Relaxed structures: Au2CdHfSn2

In Au2CdHfSn2, one Sn atom in 8 (10-fold site) was replaced by P or Sb. All runs used one cell of 24 atoms, in which the atoms and the lattice relaxed.

P substituting for Sn (10-fold site) in Au2CdHfSn2 (R3m), 1 in 8, relaxed in PBE (VASP):
{"group": "R3m", "cell": {"a": 9.109, "c": 23.688}, "sites": [["Au", "3a", 0, 0, 0.1418], ["Au", "3a", 0, 0, 0.6158], ["Au", "9b", 0.1673, 0.3345, 0.4621], ["Au", "9b", 0.1708, 0.3417, 0.9609], ["Cd", "3a", 0, 0, 0.7479], ["Cd", "9b", 0.0272, 0.5136, 0.7485], ["Hf", "3a", 0, 0, 0.2593], ["Hf", "9b", 0.1722, 0.3443, 0.581], ["P", "3a", 0, 0, 0.9504], ["Sn", "3a", 0, 0, 0.4973], ["Sn", "9b", 0.0012, 0.5006, 0.5051], ["Sn", "9b", 0.1723, 0.3445, 0.3381]]}

Sb substituting for Sn (10-fold site) in Au2CdHfSn2 (R3m), 1 in 8, relaxed in PBE (VASP):
{"group": "R3m", "cell": {"a": 9.195, "c": 23.402}, "sites": [["Au", "3a", 0, 0, 0.132], ["Au", "3a", 0, 0, 0.6206], ["Au", "9b", 0.1671, 0.3342, 0.4626], ["Au", "9b", 0.1686, 0.3372, 0.9541], ["Cd", "3a", 0, 0, 0.7474], ["Cd", "9b", 0.167, 0.3339, 0.0823], ["Hf", "3a", 0, 0, 0.2498], ["Hf", "9b", 0.0003, 0.5001, 0.2484], ["Sb", "3a", 0, 0, 0.9994], ["Sn", "3a", 0, 0, 0.501], ["Sn", "9b", 0.0014, 0.5007, 0.5008], ["Sn", "9b", 0.1674, 0.3348, 0.3352]]}
